Relaxed structures: CsClF2

In CsClF2, every Cl atom was replaced by Br or I. Each began in the structure of CsClF2, and the atoms and the lattice relaxed within its symmetry.

CsClF2 (R-3m), relaxed in r2SCAN (VASP):
{"group": "R-3m", "cell": {"a": 5.016, "c": 16.146}, "sites": [["Cl", "3b", 0, 0, 0.5], ["Cs", "3a", 0, 0, 0], ["F", "6c", 0, 0, 0.3845]]}

CsClF2 (R-3m), relaxed in PBEsol (VASP):
{"group": "R-3m", "cell": {"a": 4.913, "c": 16.856}, "sites": [["Cl", "3b", 0, 0, 0.5], ["Cs", "3a", 0, 0, 0], ["F", "6c", 0, 0, 0.3893]]}

CsBrF2 (R-3m), relaxed in r2SCAN (VASP):
{"group": "R-3m", "cell": {"a": 4.967, "c": 17.392}, "sites": [["Br", "3b", 0, 0, 0.5], ["Cs", "3a", 0, 0, 0], ["F", "6c", 0, 0, 0.3864]]}

CsIF2 (R-3m), relaxed in r2SCAN (VASP):
{"group": "R-3m", "cell": {"a": 4.981, "c": 18.312}, "sites": [["Cs", "3a", 0, 0, 0], ["F", "6c", 0, 0, 0.3853], ["I", "3b", 0, 0, 0.5]]}

CsIF2 (R-3m), relaxed in PBEsol (VASP):
{"group": "R-3m", "cell": {"a": 4.887, "c": 18.716}, "sites": [["Cs", "3a", 0, 0, 0], ["F", "6c", 0, 0, 0.3876], ["I", "3b", 0, 0, 0.5]]}

CsIF2 (R-3m), relaxed in HSE06 (VASP):
{"group": "R-3m", "cell": {"a": 4.937, "c": 19.348}, "sites": [["Cs", "3a", 0, 0, 0], ["F", "6c", 0, 0, 0.392], ["I", "3b", 0, 0, 0.5]]}

CsBrF2 (R-3m), held on the lattice of CsClF2, relaxed in r2SCAN (VASP):
{"group": "R-3m", "cell": {"a": 5.015, "c": 16.156}, "sites": [["Br", "3b", 0, 0, 0.5], ["Cs", "3a", 0, 0, 0], ["F", "6c", 0, 0, 0.3781]]}

CsBrF2 (R-3m), held on the lattice of CsClF2, relaxed in PBEsol (VASP):
{"group": "R-3m", "cell": {"a": 4.912, "c": 16.868}, "sites": [["Br", "3b", 0, 0, 0.5], ["Cs", "3a", 0, 0, 0], ["F", "6c", 0, 0, 0.3832]]}

CsBrF2 (R-3m), held on the lattice of CsClF2, relaxed in HSE06 (VASP) (doubtful: it relaxed to a cell whose proportions differ from the given one's by over 8%):
{"group": "R-3m", "cell": {"a": 4.939, "c": 17.493}, "sites": [["Br", "3b", 0, 0, 0.5], ["Cs", "3a", 0, 0, 0], ["F", "6c", 0, 0, 0.3884]]}
